Cubic K6NBr3 from first principles

K6NBr3 was derived from Tl6NI3 (Fm-3m; itself made from Li6NBr3 by substitution) by replacing Tl by K, then replacing I by Br.

The geometry is from PBEsol (VASP, 520 eV cutoff) under symmetry constraints. Single-point runs followed with the hybrid r2SCANh (VASP). Values from the machine-learned potential PET-MAD-S 1.6 follow a separate relaxation.

Computing times, on virtual CPUs of a shared server
Method | k-points | One run
PBEsol (VASP) | 4×4×4 | 3.3 min on 1 CPU
r2SCAN+D3(BJ) (VASP) | 4×4×4 | 7.4 min on 1 CPU
r2SCANh (VASP) | 2×2×2 | 9 min on 1 CPU
PET-MAD-S 1.6 | n/a | under 1 s on 1 CPU
One run is the wall time to compute the 10-atom cell from scratch, at fixed geometry with those k-points, plus any analysis of its bands, orbitals and charges, which differs between methods.

A machine-learned potential finds that this structure, once disturbed, distorts and gains at least 64 meV per atom. The formation energy's elemental references include the Br2 molecule.

Cubic, Fm-3m (No. 225), with a = 11.500 Å
N 4b (0, 0, 1/2)
Br 8c (1/4, 1/4, 1/4), 4a (0, 0, 0)
K 24e (0, 0, 0.2733)

K has 5 Br at 3.14 to 4.07 and 1 N at 2.61 Å.

Method | Band gap (eV) | Formation energy (eV/atom) | Volume per atom (Å³) | Highest TO phonon at Γ (cm⁻¹)
PBEsol | 0.00 | −0.862 | 38.02 | 316
r2SCANh | 0.48 | n/a | n/a | n/a
PET-MAD-S 1.6 | n/a | −1.034 | 38.44 | 327

It has no band gap in PBEsol.

At 0 K, PBEsol finds it unstable, with imaginary vibration at the zone centre (down to 57i cm⁻¹).